Relaxed structures: HfNb3WC5

Biaxial strain was applied to HfNb3WC5 in the (0001) plane. Positive strain is tensile. The atoms and the rest of the lattice relaxed, so that the only stress is the imposed one.

HfNb3WC5 (R3m), -1% biaxial strain in the (0001) plane, relaxed in PBEsol (VASP):
{"group": "R3m", "cell": {"a": 3.122, "c": 38.799}, "sites": [["C", "3a", 0, 0, 0.0976], ["C", "3a", 0, 0, 0.3016], ["C", "3a", 0, 0, 0.4977], ["C", "3a", 0, 0, 0.7015], ["C", "3a", 0, 0, 0.9016], ["Hf", "3a", 0, 0, 0.1998], ["Nb", "3a", 0, 0, 0.0008], ["Nb", "3a", 0, 0, 0.6016], ["Nb", "3a", 0, 0, 0.7978], ["W", "3a", 0, 0, 0.4001]]}

HfNb3WC5 (R3m), -0.5% biaxial strain in the (0001) plane, relaxed in PBEsol (VASP):
{"group": "R3m", "cell": {"a": 3.137, "c": 38.654}, "sites": [["C", "3a", 0, 0, 0.0984], ["C", "3a", 0, 0, 0.2985], ["C", "3a", 0, 0, 0.5023], ["C", "3a", 0, 0, 0.6984], ["C", "3a", 0, 0, 0.9024], ["Hf", "3a", 0, 0, 0.8002], ["Nb", "3a", 0, 0, 0.2024], ["Nb", "3a", 0, 0, 0.3984], ["Nb", "3a", 0, 0, 0.9992], ["W", "3a", 0, 0, 0.5998]]}

HfNb3WC5 (R3m), +0.5% biaxial strain in the (0001) plane, relaxed in PBEsol (VASP):
{"group": "R3m", "cell": {"a": 3.169, "c": 38.383}, "sites": [["C", "3a", 0, 0, 0.0985], ["C", "3a", 0, 0, 0.2985], ["C", "3a", 0, 0, 0.5023], ["C", "3a", 0, 0, 0.6983], ["C", "3a", 0, 0, 0.9025], ["Hf", "3a", 0, 0, 0.8002], ["Nb", "3a", 0, 0, 0.2026], ["Nb", "3a", 0, 0, 0.3982], ["Nb", "3a", 0, 0, 0.9993], ["W", "3a", 0, 0, 0.5996]]}

HfNb3WC5 (R3m), +1% biaxial strain in the (0001) plane, relaxed in PBEsol (VASP):
{"group": "R3m", "cell": {"a": 3.185, "c": 38.251}, "sites": [["C", "3a", 0, 0, 0.0974], ["C", "3a", 0, 0, 0.3017], ["C", "3a", 0, 0, 0.4977], ["C", "3a", 0, 0, 0.7015], ["C", "3a", 0, 0, 0.9015], ["Hf", "3a", 0, 0, 0.1999], ["Nb", "3a", 0, 0, 0.0005], ["Nb", "3a", 0, 0, 0.6018], ["Nb", "3a", 0, 0, 0.7973], ["W", "3a", 0, 0, 0.4006]]}

HfNb3WC5 (R3m), +1% biaxial strain in the (0001) plane, other dimensions held, relaxed in PBEsol (VASP):
{"group": "R3m", "cell": {"a": 3.185, "c": 38.514}, "sites": [["C", "3a", 0, 0, 0.0974], ["C", "3a", 0, 0, 0.3017], ["C", "3a", 0, 0, 0.4976], ["C", "3a", 0, 0, 0.7016], ["C", "3a", 0, 0, 0.9015], ["Hf", "3a", 0, 0, 0.1999], ["Nb", "3a", 0, 0, 0.0006], ["Nb", "3a", 0, 0, 0.6018], ["Nb", "3a", 0, 0, 0.7973], ["W", "3a", 0, 0, 0.4005]]}
